Relaxed structures: SrHfO3

In SrHfO3, every Hf atom was replaced by Ti, Nb or Sn. Each began in the structure of SrHfO3, and the atoms and the lattice relaxed within its symmetry.

SrHfO3 (P4/mbm), unstable to distortion according to a learned potential, relaxed in LDA (VASP):
{"group": "P4/mbm", "cell": {"a": 5.66, "c": 4.104}, "sites": [["Hf", "2b", 0, 0, 0.5], ["O", "2a", 0, 0, 0], ["O", "4h", 0.195, 0.305, 0.5], ["Sr", "2d", 0, 0.5, 0]]}

SrNbO3 (P4/mbm), relaxed in LDA (VASP):
{"group": "P4/mbm", "cell": {"a": 5.605, "c": 4.011}, "sites": [["Nb", "2b", 0, 0, 0.5], ["O", "2a", 0, 0, 0], ["O", "4h", 0.2145, 0.2855, 0.5], ["Sr", "2d", 0, 0.5, 0]]}

SrSnO3 (P4/mbm), unstable to distortion according to a learned potential, relaxed in LDA (VASP):
{"group": "P4/mbm", "cell": {"a": 5.618, "c": 4.099}, "sites": [["O", "2a", 0, 0, 0], ["O", "4h", 0.1944, 0.3056, 0.5], ["Sn", "2b", 0, 0, 0.5], ["Sr", "2d", 0, 0.5, 0]]}

SrTiO3 (P4/mbm), held on the lattice of SrHfO3, relaxed in LDA (VASP):
{"group": "P4/mbm", "cell": {"a": 5.66, "c": 4.103}, "sites": [["O", "2a", 0, 0, 0], ["O", "4h", 0.2484, 0.2516, 0.5], ["Sr", "2d", 0, 0.5, 0], ["Ti", "2b", 0, 0, 0.5]]}
